Computed properties of Cd4ZnHgTe6 (P1)

This crystal was derived from Cd2HgTe3 (Cc) by replacing 50% of the Hg by Zn in an ordered pattern.

Method
We optimised the atoms and lattice with plane-wave HSE06 in VASP. For comparison we relaxed it with r2SCAN (VASP) and the machine-learned potential PET-OMAD-S.

Computing times, on virtual CPUs of a shared Intel Xeon server
Method | k-points | One run
HSE06 (VASP) | 2×2×2 | not given
r2SCAN (VASP) | 4×4×3 | not given
TASK (GPAW) | 4×4×3 | 19 min on 8 CPUs
N12-SX (VASP) | 2×2×2 | not given
G0W0@r2SCAN (VASP) | 2×2×2 | not given
evGW0@r2SCAN (VASP) | 2×2×1 | not given
PET-OMAD-S | n/a | under 1 s on 1 CPU
One run is the wall time to compute the 12-atom cell from scratch, at fixed geometry with those k-points, plus any analysis of its bands, orbitals and charges, which differs between methods. Semilocal runs correct the energies, forces and stresses of HSE06 (VASP) for a coarse k-mesh, and a single run's time leaves them out.

Spin-orbit coupling is left out of the properties listed below, though the crystal holds Hg and Te. The HSE06 k-mesh is coarse, which can put its gap about 0.05 eV off.

Structure
The crystal is triclinic (P1). Its primitive cell in fractional coordinates:
a, b, c = 7.953, 7.953, 7.946 Å; α, β, γ = 99.58°, 99.58°, 120.03°
Cd 0.5837 0.4157 0.9981
Cd 0.416 0.5828 0.5014
Cd 0.7532 0.2463 0.5007
Cd 0.2487 0.7497 0.9983
Te 0.1951 0.044 0.8794
Te 0.0373 0.2043 0.3566
Te 0.3723 0.8749 0.3762
Te 0.8775 0.3612 0.8793
Te 0.5572 0.7238 0.8806
Te 0.7076 0.5385 0.3761
Zn 0.916 0.0822 0.9981
Hg 0.0792 0.9204 0.5007

Properties
Property | HSE06 | r2SCAN | PET-OMAD-S
Band gap (eV) | 1.29 | 0.90 | n/a
Formation energy (eV/atom) | −0.534 | −0.496 | −0.337
Volume per atom (Å³) | 34.19 | 34.08 | 33.18
Bulk modulus (GPa) | n/a | n/a | 41

In HSE06 the gap is direct; the valence edge is mainly Te p; the conduction edge is mainly Te s and Cd s. The self-consistent evGW0@r2SCAN in the program VASP gives a band gap of 1.33 eV. PBEsol in the program VASP disagrees on the band gap, giving 0.44 eV. Local-orbital PBEsol in the program SIESTA disagrees on the band gap, giving 0.47 eV.

Stability
At 0 K, PET-OMAD-S finds no imaginary vibration at the zone centre.